Relaxed structures: AuO2F6

Biaxial strain was applied to AuO2F6 in the (001) plane. Positive strain is tensile. The atoms and the rest of the lattice relaxed, so that the only stress is the imposed one.

AuO2F6 (P-1), +1.5% biaxial strain in the (001) plane, relaxed in r2SCAN+D3(BJ) (VASP):
{"group": "P-1", "cell": {"a": 4.791, "b": 5.009, "c": 5.038, "alpha": 92.08, "beta": 106.27, "gamma": 98.52}, "sites": [["Au", "1a", 0, 0, 0], ["F", "2i", 0.0288, 0.8019, 0.6779], ["F", "2i", 0.196, 0.3316, 0.9098], ["F", "2i", 0.3738, 0.9283, 0.2217], ["O", "2i", 0.3838, 0.5296, 0.4556]]}

AuO2F6 (P-1), +1.5% biaxial strain in the (001) plane, relaxed in rev-vdW-DF2 (VASP):
{"group": "P-1", "cell": {"a": 4.882, "b": 5.032, "c": 5.079, "alpha": 92.55, "beta": 105.29, "gamma": 99.08}, "sites": [["Au", "1a", 0, 0, 0], ["F", "2i", 0.0369, 0.8017, 0.6797], ["F", "2i", 0.2045, 0.3335, 0.9178], ["F", "2i", 0.3635, 0.9269, 0.2221], ["O", "2i", 0.3853, 0.5315, 0.4704]]}

AuO2F6 (P-1), +3% biaxial strain in the (001) plane, relaxed in r2SCAN+D3(BJ) (VASP):
{"group": "P-1", "cell": {"a": 4.86, "b": 4.943, "c": 5.111, "alpha": 92.85, "beta": 106.24, "gamma": 99.08}, "sites": [["Au", "1a", 0, 0, 0], ["F", "2i", 0.0256, 0.8005, 0.6781], ["F", "2i", 0.199, 0.3357, 0.9149], ["F", "2i", 0.3685, 0.9301, 0.2182], ["O", "2i", 0.3865, 0.533, 0.4636]]}

AuO2F6 (P-1), +3% biaxial strain in the (001) plane, relaxed in rev-vdW-DF2 (VASP):
{"group": "P-1", "cell": {"a": 4.948, "b": 4.957, "c": 5.154, "alpha": 105.3, "beta": 91.87, "gamma": 102.06}, "sites": [["Au", "1a", 0, 0, 0], ["F", "2i", 0.0636, 0.6426, 0.7756], ["F", "2i", 0.1987, 0.9657, 0.315], ["F", "2i", 0.3443, 0.2128, 0.9163], ["O", "2i", 0.4621, 0.6059, 0.5043]]}

AuO2F6 (P-1), +4.5% biaxial strain in the (001) plane, relaxed in r2SCAN+D3(BJ) (VASP):
{"group": "P-1", "cell": {"a": 4.849, "b": 4.93, "c": 5.184, "alpha": 106.01, "beta": 95.98, "gamma": 102.61}, "sites": [["Au", "1a", 0, 0, 0], ["F", "2i", 0.0383, 0.6331, 0.7755], ["F", "2i", 0.209, 0.9742, 0.3244], ["F", "2i", 0.3515, 0.2073, 0.9277], ["O", "2i", 0.452, 0.5962, 0.4917]]}

AuO2F6 (P-1), +4.5% biaxial strain in the (001) plane, relaxed in rev-vdW-DF2 (VASP):
{"group": "P-1", "cell": {"a": 4.88, "b": 5.026, "c": 5.223, "alpha": 105.13, "beta": 93.73, "gamma": 103.53}, "sites": [["Au", "1a", 0, 0, 0], ["F", "2i", 0.0495, 0.6454, 0.7753], ["F", "2i", 0.2039, 0.9683, 0.3166], ["F", "2i", 0.3525, 0.2148, 0.9231], ["O", "2i", 0.4548, 0.5968, 0.4924]]}

AuO2F6 (P-1), +4.5% biaxial strain in the (001) plane, other dimensions held, relaxed in r2SCAN+D3(BJ) (VASP):
{"group": "P-1", "cell": {"a": 4.933, "b": 5.081, "c": 5.187, "alpha": 91.56, "beta": 106.26, "gamma": 98.56}, "sites": [["Au", "1a", 0, 0, 0], ["F", "2i", 0.0195, 0.8042, 0.6854], ["F", "2i", 0.1949, 0.3238, 0.9088], ["F", "2i", 0.3613, 0.9208, 0.2129], ["O", "2i", 0.3862, 0.5255, 0.4514]]}

AuO2F6 (P-1), +4.5% biaxial strain in the (001) plane, other dimensions held, relaxed in rev-vdW-DF2 (VASP):
{"group": "P-1", "cell": {"a": 5.027, "b": 5.107, "c": 5.229, "alpha": 92.49, "beta": 105.29, "gamma": 98.62}, "sites": [["Au", "1a", 0, 0, 0], ["F", "2i", 0.0291, 0.8024, 0.687], ["F", "2i", 0.2041, 0.3232, 0.9188], ["F", "2i", 0.3499, 0.9168, 0.2141], ["O", "2i", 0.3874, 0.5291, 0.4719]]}
